Relaxed structures: Hf2Zn2Ga

Films of Hf2Zn2Ga were cut with (100) or (110) faces. Each has the bulk's composition, and bare surfaces. Indices refer to the conventional cell of the ordered crystal (Cmmm). The in-plane lattice was held at the bulk's, and all atoms relaxed.

The (100) surface of Hf2Zn2Ga (Cmmm), 10.5 Å film, relaxed in r2SCAN:
25
Lattice="13.1086 0 0 0 3.0938 0 0 0 21.3704" pbc="T T F"
Zn 2.663 1.547 6.284
Zn 10.446 1.547 6.284
Hf 5.026 0 6.565
Hf 8.083 0 6.565
Ga 0 1.547 6.784
Hf 1.566 0 8.527
Hf 11.542 0 8.527
Zn 3.931 1.547 8.585
Ga 6.554 1.547 8.585
Zn 9.178 1.547 8.585
Hf 5.018 0 10.685
Hf 8.091 0 10.685
Ga 0 1.547 10.685
Zn 2.61 1.547 10.685
Zn 10.499 1.547 10.685
Hf 1.566 0 12.844
Hf 11.542 0 12.844
Zn 3.931 1.547 12.785
Ga 6.554 1.547 12.785
Zn 9.178 1.547 12.785
Ga 0 1.547 14.586
Hf 5.026 0 14.806
Hf 8.083 0 14.806
Zn 2.663 1.547 15.087
Zn 10.446 1.547 15.087

The (100) surface of Hf2Zn2Ga (Cmmm), 10.5 Å film, relaxed in PBEsol:
25
Lattice="13.059 0 0 0 3.055 0 0 0 21.3704" pbc="T T F"
Zn 2.65 1.528 6.293
Zn 10.409 1.528 6.293
Hf 5.013 0 6.585
Hf 8.046 0 6.585
Ga 0 1.528 6.769
Hf 1.546 0 8.53
Hf 11.513 0 8.53
Zn 3.909 1.528 8.594
Ga 6.53 1.528 8.594
Zn 9.15 1.528 8.594
Hf 5.009 0 10.685
Hf 8.05 0 10.685
Ga 0 1.528 10.685
Zn 2.595 1.528 10.685
Zn 10.464 1.528 10.685
Hf 1.546 0 12.841
Hf 11.513 0 12.841
Zn 3.909 1.528 12.777
Ga 6.53 1.528 12.777
Zn 9.15 1.528 12.777
Ga 0 1.528 14.601
Hf 5.013 0 14.786
Hf 8.046 0 14.786
Zn 2.65 1.528 15.077
Zn 10.409 1.528 15.077
